Orthorhombic TiNbPd2Si2 from first principles

This crystal was derived from HfNbPd2Si2 (Pmn21; itself made from HfPdSi by substitution) by replacing Hf by Ti.

The geometry is from r2SCAN (VASP, 450 eV cutoff) under symmetry constraints. Values from the machine-learned potential PET-OMat-S follow a separate relaxation.

Computing times, on virtual CPUs of a shared Intel Xeon server
Method | k-points | One run
r2SCAN (VASP) | 9×5×5 | 5 min on 2 CPUs
LAK (VASP) | 9×5×5 | 6.9 min on 2 CPUs
PET-OMat-S | n/a | under 1 s on 1 CPU
One run is the wall time to compute the 12-atom cell from scratch, at fixed geometry with those k-points, plus any analysis of its bands, orbitals and charges, which differs between methods.

The density of states is a broadened average over interpolated bands, and can be 20% or more from the value at the Fermi level itself. A review of the runs doubts the density of states, as the average over energy may be far from the value at the Fermi level itself, and can even change the other way.

Orthorhombic, Pmn21 (No. 31), with a = 3.768 Å, b = 6.400 Å, c = 7.410 Å
Si 2a (0, 0.509, 0.372), 2a (0, 0.010, 0.128)
Nb 2a (0, 0.780, 0.829)
Pd 2a (0, 0.892, 0.438), 2a (0, 0.400, 0.061)
Ti 2a (0, 0.279, 0.672)

Formation energy (eV/atom): r2SCAN gives −0.794, PET-OMat-S gives −0.767
Volume per atom (Å³): r2SCAN gives 14.89, PET-OMat-S gives 15.11
Bulk modulus (GPa): PET-OMat-S gives 176
Density of states within 0.4 eV of E_F (states/eV per atom): r2SCAN gives 0.53

It has no band gap in r2SCAN, and the states at the Fermi level are mainly Ti d, Nb d and Pd d.

At 0 K, PET-OMat-S finds no imaginary vibration in a supercell of 48 atoms.